Relaxed structures: In4PSb3

In In4PSb3, every In atom was replaced by Al or Ga. Each began in the structure of In4PSb3, and the atoms and the lattice relaxed within its symmetry.

In4PSb3 (P3m1), relaxed in r2SCAN+SOC (our DFT code):
{"group": "P3m1", "cell": {"a": 4.51, "c": 14.867}, "sites": [["In", "1b", "1/3", "2/3", 0.2492], ["In", "1b", "1/3", "2/3", 0.7294], ["In", "1c", "2/3", "1/3", 0.509], ["In", "1c", "2/3", "1/3", 0.9896], ["P", "1c", "2/3", "1/3", 0.6821], ["Sb", "1b", "1/3", "2/3", 0.4394], ["Sb", "1b", "1/3", "2/3", 0.9211], ["Sb", "1c", "2/3", "1/3", 0.1803]]}

In4PSb3 (P3m1), relaxed in LDA (CP2K):
{"group": "P3m1", "cell": {"a": 4.449, "c": 14.663}, "sites": [["In", "1b", "1/3", "2/3", 0.2491], ["In", "1b", "1/3", "2/3", 0.7293], ["In", "1c", "2/3", "1/3", 0.5089], ["In", "1c", "2/3", "1/3", 0.9896], ["P", "1c", "2/3", "1/3", 0.6825], ["Sb", "1b", "1/3", "2/3", 0.4394], ["Sb", "1b", "1/3", "2/3", 0.921], ["Sb", "1c", "2/3", "1/3", 0.1802]]}

Al4PSb3 (P3m1), relaxed in r2SCAN (our DFT code):
{"group": "P3m1", "cell": {"a": 4.231, "c": 13.973}, "sites": [["Al", "1b", "1/3", "2/3", 0.2493], ["Al", "1b", "1/3", "2/3", 0.7285], ["Al", "1c", "2/3", "1/3", 0.5107], ["Al", "1c", "2/3", "1/3", 0.9892], ["P", "1c", "2/3", "1/3", 0.6817], ["Sb", "1b", "1/3", "2/3", 0.4402], ["Sb", "1b", "1/3", "2/3", 0.92], ["Sb", "1c", "2/3", "1/3", 0.1803]]}

Al4PSb3 (P3m1), relaxed in PBEsol (our DFT code):
{"group": "P3m1", "cell": {"a": 4.218, "c": 13.92}, "sites": [["Al", "1a", 0, 0, 0.011], ["Al", "1a", 0, 0, 0.4889], ["Al", "1c", "2/3", "1/3", 0.2722], ["Al", "1c", "2/3", "1/3", 0.7505], ["P", "1a", 0, 0, 0.3176], ["Sb", "1a", 0, 0, 0.8198], ["Sb", "1c", "2/3", "1/3", 0.0805], ["Sb", "1c", "2/3", "1/3", 0.5595]]}

Al4PSb3 (P3m1), relaxed in r2SCAN+SOC (our DFT code):
{"group": "P3m1", "cell": {"a": 4.23, "c": 13.973}, "sites": [["Al", "1b", "1/3", "2/3", 0.2493], ["Al", "1b", "1/3", "2/3", 0.7285], ["Al", "1c", "2/3", "1/3", 0.5107], ["Al", "1c", "2/3", "1/3", 0.9892], ["P", "1c", "2/3", "1/3", 0.6817], ["Sb", "1b", "1/3", "2/3", 0.4402], ["Sb", "1b", "1/3", "2/3", 0.9201], ["Sb", "1c", "2/3", "1/3", 0.1803]]}

Al4PSb3 (P3m1), relaxed in HSE06 (our DFT code):
{"group": "P3m1", "cell": {"a": 4.227, "c": 13.945}, "sites": [["Al", "1b", "1/3", "2/3", 0.2493], ["Al", "1b", "1/3", "2/3", 0.7283], ["Al", "1c", "2/3", "1/3", 0.5107], ["Al", "1c", "2/3", "1/3", 0.9891], ["P", "1c", "2/3", "1/3", 0.6818], ["Sb", "1b", "1/3", "2/3", 0.4404], ["Sb", "1b", "1/3", "2/3", 0.92], ["Sb", "1c", "2/3", "1/3", 0.1804]]}

Al4PSb3 (P3m1), relaxed in LDA (CP2K):
{"group": "P3m1", "cell": {"a": 4.182, "c": 13.809}, "sites": [["Al", "1b", "1/3", "2/3", 0.2492], ["Al", "1b", "1/3", "2/3", 0.7286], ["Al", "1c", "2/3", "1/3", 0.5104], ["Al", "1c", "2/3", "1/3", 0.9892], ["P", "1c", "2/3", "1/3", 0.6819], ["Sb", "1b", "1/3", "2/3", 0.4403], ["Sb", "1b", "1/3", "2/3", 0.9202], ["Sb", "1c", "2/3", "1/3", 0.1804]]}

Ga4PSb3 (P3m1), relaxed in r2SCAN (our DFT code):
{"group": "P3m1", "cell": {"a": 4.208, "c": 13.889}, "sites": [["Ga", "1a", 0, 0, 0.0102], ["Ga", "1a", 0, 0, 0.4909], ["Ga", "1c", "2/3", "1/3", 0.2705], ["Ga", "1c", "2/3", "1/3", 0.7509], ["P", "1a", 0, 0, 0.3196], ["Sb", "1a", 0, 0, 0.8193], ["Sb", "1c", "2/3", "1/3", 0.0783], ["Sb", "1c", "2/3", "1/3", 0.5604]]}

Ga4PSb3 (P3m1), relaxed in PBEsol (our DFT code):
{"group": "P3m1", "cell": {"a": 4.193, "c": 13.837}, "sites": [["Ga", "1a", 0, 0, 0.0104], ["Ga", "1a", 0, 0, 0.4905], ["Ga", "1c", "2/3", "1/3", 0.2711], ["Ga", "1c", "2/3", "1/3", 0.7507], ["P", "1a", 0, 0, 0.319], ["Sb", "1a", 0, 0, 0.8194], ["Sb", "1c", "2/3", "1/3", 0.0787], ["Sb", "1c", "2/3", "1/3", 0.5602]]}

Ga4PSb3 (P3m1), relaxed in r2SCAN+SOC (our DFT code):
{"group": "P3m1", "cell": {"a": 4.208, "c": 13.892}, "sites": [["Ga", "1a", 0, 0, 0.0102], ["Ga", "1a", 0, 0, 0.4909], ["Ga", "1c", "2/3", "1/3", 0.2705], ["Ga", "1c", "2/3", "1/3", 0.7508], ["P", "1a", 0, 0, 0.3196], ["Sb", "1a", 0, 0, 0.8193], ["Sb", "1c", "2/3", "1/3", 0.0783], ["Sb", "1c", "2/3", "1/3", 0.5604]]}

Ga4PSb3 (P3m1), relaxed in HSE06 (our DFT code):
{"group": "P3m1", "cell": {"a": 4.214, "c": 13.899}, "sites": [["Ga", "1a", 0, 0, 0.0102], ["Ga", "1a", 0, 0, 0.4911], ["Ga", "1c", "2/3", "1/3", 0.2703], ["Ga", "1c", "2/3", "1/3", 0.751], ["P", "1a", 0, 0, 0.3195], ["Sb", "1a", 0, 0, 0.8192], ["Sb", "1c", "2/3", "1/3", 0.0782], ["Sb", "1c", "2/3", "1/3", 0.5604]]}

Ga4PSb3 (P3m1), relaxed in LDA (CP2K):
{"group": "P3m1", "cell": {"a": 4.159, "c": 13.727}, "sites": [["Ga", "1b", "1/3", "2/3", 0.2492], ["Ga", "1b", "1/3", "2/3", 0.7294], ["Ga", "1c", "2/3", "1/3", 0.5091], ["Ga", "1c", "2/3", "1/3", 0.9897], ["P", "1c", "2/3", "1/3", 0.6809], ["Sb", "1b", "1/3", "2/3", 0.4397], ["Sb", "1b", "1/3", "2/3", 0.9215], ["Sb", "1c", "2/3", "1/3", 0.1807]]}

Ga4PSb3 (P3m1), held on the lattice of In4PSb3, relaxed in r2SCAN (our DFT code):
{"group": "P3m1", "cell": {"a": 4.511, "c": 14.868}, "sites": [["Ga", "1b", "1/3", "2/3", 0.249], ["Ga", "1b", "1/3", "2/3", 0.7296], ["Ga", "1c", "2/3", "1/3", 0.5084], ["Ga", "1c", "2/3", "1/3", 0.9894], ["P", "1c", "2/3", "1/3", 0.6769], ["Sb", "1b", "1/3", "2/3", 0.4409], ["Sb", "1b", "1/3", "2/3", 0.9235], ["Sb", "1c", "2/3", "1/3", 0.1825]]}

Ga4PSb3 (P3m1), held on the lattice of In4PSb3, relaxed in PBEsol (our DFT code):
{"group": "P3m1", "cell": {"a": 4.486, "c": 14.777}, "sites": [["Ga", "1b", "1/3", "2/3", 0.2493], ["Ga", "1b", "1/3", "2/3", 0.7287], ["Ga", "1c", "2/3", "1/3", 0.5089], ["Ga", "1c", "2/3", "1/3", 0.9891], ["P", "1c", "2/3", "1/3", 0.6775], ["Sb", "1b", "1/3", "2/3", 0.4411], ["Sb", "1b", "1/3", "2/3", 0.9231], ["Sb", "1c", "2/3", "1/3", 0.1823]]}

Ga4PSb3 (P3m1), held on the lattice of In4PSb3, relaxed in r2SCAN+SOC (our DFT code):
{"group": "P3m1", "cell": {"a": 4.51, "c": 14.867}, "sites": [["Ga", "1a", 0, 0, 0.0107], ["Ga", "1a", 0, 0, 0.4914], ["Ga", "1c", "2/3", "1/3", 0.2707], ["Ga", "1c", "2/3", "1/3", 0.7509], ["P", "1a", 0, 0, 0.323], ["Sb", "1a", 0, 0, 0.8176], ["Sb", "1c", "2/3", "1/3", 0.0766], ["Sb", "1c", "2/3", "1/3", 0.5591]]}

Ga4PSb3 (P3m1), held on the lattice of In4PSb3, relaxed in HSE06 (our DFT code):
{"group": "P3m1", "cell": {"a": 4.506, "c": 14.839}, "sites": [["Ga", "1a", 0, 0, 0.0106], ["Ga", "1a", 0, 0, 0.4918], ["Ga", "1c", "2/3", "1/3", 0.2702], ["Ga", "1c", "2/3", "1/3", 0.7511], ["P", "1a", 0, 0, 0.3228], ["Sb", "1a", 0, 0, 0.8177], ["Sb", "1c", "2/3", "1/3", 0.0766], ["Sb", "1c", "2/3", "1/3", 0.5592]]}

Ga4PSb3 (P3m1), held on the lattice of In4PSb3, relaxed in LDA (CP2K):
{"group": "P3m1", "cell": {"a": 4.45, "c": 14.664}, "sites": [["Ga", "1b", "1/3", "2/3", 0.2491], ["Ga", "1b", "1/3", "2/3", 0.7292], ["Ga", "1c", "2/3", "1/3", 0.5085], ["Ga", "1c", "2/3", "1/3", 0.9891], ["P", "1c", "2/3", "1/3", 0.6775], ["Sb", "1b", "1/3", "2/3", 0.441], ["Sb", "1b", "1/3", "2/3", 0.9232], ["Sb", "1c", "2/3", "1/3", 0.1823]]}
